Hexagonal Mg6GaSb from first principles

Mg6GaSb was built from In6GaSb (P-6m2; itself made from In3Ge by substitution) by replacing In by Mg.

Method
We optimised the atoms and lattice with plane-wave PBE in VASP, keeping the symmetry. For comparison we relaxed it with the machine-learned potential PET-OMAD-S.

Computing times, on virtual CPUs of a shared Intel Xeon (Granite Rapids) server
Method | k-points | One run
PBE (VASP) | 7×7×7 | not given
r2SCAN+SOC (our DFT code) | 7×7×7 | 6.1 min on 1 CPU
PET-OMAD-S | n/a | under 1 s on 1 CPU
One run is the wall time to compute the 8-atom cell from scratch, at fixed geometry with those k-points, plus any analysis of its bands, orbitals and charges, which differs between methods.

The density of states is a broadened average over interpolated bands, and can be 20% or more from the value at the Fermi level itself.

Structure
The crystal is hexagonal (P-6m2). Its primitive cell in extended XYZ format, in Å:
8
Lattice="6.2313 0 0 -3.1157 5.3965 0 0 0 5.1935" pbc="T T T"
Ga 3.116 1.799 0
Mg 1.583 0.914 2.597
Mg 4.648 0.914 2.597
Mg 3.116 3.569 2.597
Mg 1.575 4.507 0
Mg -1.575 4.507 0
Mg 0 1.779 0
Sb 0 3.598 2.597

Stability
At 0 K, PET-OMAD-S finds no imaginary vibration in a supercell of 64 atoms.

Properties
Formation energy (eV/atom): PBE gives −0.107, PET-OMAD-S gives −0.118
Volume per atom (Å³): PBE gives 21.83, PET-OMAD-S gives 21.40
Bulk modulus (GPa): PET-OMAD-S gives 41
Density of states at E_F (states/eV per atom): PBE gives 0.41

It has no band gap in PBE.